Relaxed structures: CaMn2Se4

In CaMn2Se4, every Mn atom was replaced by Fe or Ni. Each began in the structure of CaMn2Se4, and the atoms and the lattice relaxed within its symmetry.

CaNi2Se4 (Fd-3m), held on the lattice of CaMn2Se4, spin-polarized, relaxed in PBE:
{"group": "Fd-3m", "origin": 2, "cell": {"a": 11.231}, "sites": [["Ca", "8a", 0.125, 0.125, 0.125], ["Ni", "16d", 0, 0, 0.5], ["Se", "32e", 0.0231, 0.0231, 0.7269]]}
